Relaxed structures: CrTiCN

Biaxial strain was applied to CrTiCN in the (001) plane. Positive strain is tensile. Indices refer to the conventional cell of the ordered crystal (Cm). On the hexagonal axes of the simpler crystal in which C and N aren't told apart, (001) is of the type {0001}. The atoms and the rest of the lattice relaxed, so that the only stress is the imposed one.

CrTiCN (Cm), +3.6% biaxial strain in the (001) plane, spin-polarized, relaxed in PBEsol (Quantum ESPRESSO):
{"group": "Cm", "cell": {"a": 5.243, "b": 3.098, "c": 4.975, "beta": 111.03}, "sites": [["C", "2a", 0.2546, 0.5, 0.2607], ["Cr", "2a", 0.4963, 0, 0.4918], ["N", "2a", 0.2491, 0, 0.7464], ["Ti", "2a", 0.5, 0.5, 0.0011]]}

CrTiCN (Cm), +3.6% biaxial strain in the (001) plane, other dimensions held, spin-polarized, relaxed in PBEsol (Quantum ESPRESSO):
{"group": "Cm", "cell": {"a": 5.243, "b": 3.098, "c": 5.065, "beta": 110.64}, "sites": [["C", "2a", 0.2546, 0.5, 0.2604], ["Cr", "2a", 0.4955, 0, 0.4904], ["N", "2a", 0.2496, 0, 0.7477], ["Ti", "2a", 0.0003, 0, 0.0015]]}
